SnZnSe2 (R3m)

The starting structure is that of InSe (R3m), with In replaced by equal parts of Zn and Sn in one ordered arrangement.

How was it computed?
We optimised the atoms and lattice with plane-wave PBE+D3(BJ) in GPAW, keeping the symmetry. We then ran the hybrid HSE03 (our DFT code) on the result. For comparison we relaxed it with the machine-learned potential SevenNet-0+D3(BJ) and r2SCAN+D3(BJ) (our DFT code).

Computing times, on virtual CPUs of a shared Intel Xeon (Granite Rapids) server
Method | k-points | One run
PBE+D3(BJ) (GPAW) | 9×9×9 | not given
r2SCAN+D3(BJ) (our DFT code) | 9×9×9 | 2.1 min on 1 CPU
HSE03 (our DFT code) | 5×5×5 | 3.2 min on 1 CPU
SevenNet-0+D3(BJ) | n/a | under 1 s on 1 CPU
One run is the wall time to compute the 4-atom cell from scratch, at fixed geometry with those k-points, plus any analysis of its bands, orbitals and charges, which differs between methods.

The HSE03 k-mesh misses a band edge, which was reached by a step of 0.54 eV along the PBE+D3(BJ) bands. In PBE+D3(BJ), the valence edge lies off the points of symmetry and was only roughly located, which at times puts the hole mass 10% or more off.

Where are the atoms?
data_SnZnSe2
_symmetry_space_group_name_H-M 'R3m'
_symmetry_Int_Tables_number 160
_cell_length_a 3.973
_cell_length_b 3.973
_cell_length_c 23.426
_cell_angle_alpha 90
_cell_angle_beta 90
_cell_angle_gamma 120
loop_
_atom_site_label
_atom_site_fract_x
_atom_site_fract_y
_atom_site_fract_z
Zn1 0 0 0.1234
Se1 0 0 0.6095
Se2 0 0 0.8191
Sn1 0 0 0.0057

What is known of its stability?
At 0 K, PBE+D3(BJ) in our DFT code finds no imaginary vibration at the zone centre, though SevenNet-0+D3(BJ) finds a vibration that is very soft or unstable.

What does the calculation predict?
Property | PBE+D3(BJ) | HSE03 | SevenNet-0+D3(BJ) | r2SCAN+D3(BJ)
Band gap (eV) | 0.44 | 0.66 | n/a | 0.82
Formation energy (eV/atom) | −0.400 | n/a | −0.423 | −0.496
Volume per atom (Å³) | 26.68 | n/a | 26.92 | 27.10
Harmonic-mean hole mass (m_e) | 0.27 | n/a | n/a | 0.38
Highest TO phonon at Γ (cm⁻¹) | n/a | n/a | 233 | 249

In PBE+D3(BJ) the gap is indirect; the valence edge is mainly Se p; the conduction edge is mainly Se p and Sn p.